Relaxed structures: Y2Sc3In2N7

The amount of C in Y2Sc3In2N7 was varied, by putting it in place of one N atom (next to 1 In and 5 Sc) in cells of 28 and 14 atoms. In each cell the atoms and the lattice relaxed.

C substituting for N (next to 1 In and 5 Sc) in Y2Sc3In2N7 (I4mm), 7.14% C, spin-polarized, relaxed in r2SCAN (VASP):
28
Lattice="3.3286 3.3286 0 3.3283 -3.3283 0 -1.6643 -1.6643 -16.3027" pbc="T T T"
Sc 1.664 -1.664 -16.296
N 1.664 -1.664 -14.077
N 1.664 1.664 -14.048
Y 0 0 -13.942
Y 3.328 0 -13.942
In 1.664 -1.664 -11.532
N 0 0 -11.536
N 3.328 0 -11.532
In 1.664 1.664 -11.543
N 1.664 -1.664 -9.282
N 1.664 1.664 -9.284
In 0 0 -9.231
In 3.328 0 -9.227
Sc 1.664 -1.664 -6.979
Sc 1.664 1.664 -6.984
N 0 0 -6.938
C 3.328 0 -6.946
N 1.664 -1.664 -4.771
Sc 0 0 -4.774
N 1.664 1.664 -4.771
Sc 3.328 0 -4.711
Y 1.664 -1.664 -2.378
N 0 0 -2.357
N 3.328 0 -2.419
Y 1.664 1.664 -2.379
N 1.664 -1.664 -0.017
Sc 0 0 -0.022
N 1.664 1.664 -0.018

C substituting for N (next to 1 In and 5 Sc) in Y2Sc3In2N7 (I4mm), 7.14% C, spin-polarized, relaxed in PBEsol (VASP):
28
Lattice="3.3043 3.3043 0 3.303 -3.303 0 -1.6521 -1.6521 -16.2115" pbc="T T T"
N 1.652 -1.652 -14.028
N 1.652 1.652 -14.002
Y 0 0 -13.871
Y 3.304 0.001 -13.871
In 1.652 -1.652 -11.47
N 0 0 -11.48
N 3.304 0.001 -11.479
In 1.652 1.652 -11.48
N 1.652 -1.652 -9.228
In 0 0 -9.167
In 3.304 0.001 -9.157
N 1.652 1.652 -9.228
Sc 1.652 -1.652 -6.927
N 0 0 -6.881
C 3.304 0.001 -6.888
Sc 1.652 1.652 -6.931
N 1.652 -1.652 -4.737
Sc 0 0 -4.735
Sc 3.304 0.001 -4.677
N 1.652 1.652 -4.738
Y 1.652 -1.652 -2.364
N 0 0 -2.35
N 3.304 0.001 -2.408
Y 1.652 1.652 -2.364
N 1.652 -1.652 -0.024
Sc 0 0 -0.025
Sc 3.304 0.001 -0.002
N 1.652 1.652 -0.024

C substituting for N (next to 1 In and 5 Sc) in Y2Sc3In2N7 (I4mm), 14.3% C, relaxed in r2SCAN (VASP):
14
Lattice="0 -3.344 0 -3.344 0 0 1.672 -1.672 -16.263" pbc="T T T"
N -1.672 -1.672 -14.007
Y 0 -3.344 -13.911
N 0 -3.344 -11.507
In -1.672 -1.672 -11.537
N -1.672 -1.672 -9.292
In 0 -3.344 -9.223
Sc -1.672 -1.672 -6.989
C 0 -3.344 -6.942
Sc 0 -3.344 -4.714
N -1.672 -1.672 -4.731
Y -1.672 -1.672 -2.366
N 0 -3.344 -2.339
Sc 0 -3.344 -0.015
N -1.672 -1.672 -0.005

C substituting for N (next to 1 In and 5 Sc) in Y2Sc3In2N7 (I4mm), 14.3% C, relaxed in PBEsol (VASP):
14
Lattice="0 -3.3184 0 -3.3184 0 0 1.6592 -1.6592 -16.1712" pbc="T T T"
N -1.659 -1.659 -13.957
Y 0 -3.318 -13.839
N 0 -3.318 -11.45
In -1.659 -1.659 -11.472
In 0 -3.318 -9.155
N -1.659 -1.659 -9.234
C 0 -3.318 -6.885
Sc -1.659 -1.659 -6.941
Sc 0 -3.318 -4.683
N -1.659 -1.659 -4.699
Y -1.659 -1.659 -2.355
N 0 -3.318 -2.325
Sc 0 -3.318 -0.02
N -1.659 -1.659 -0.011
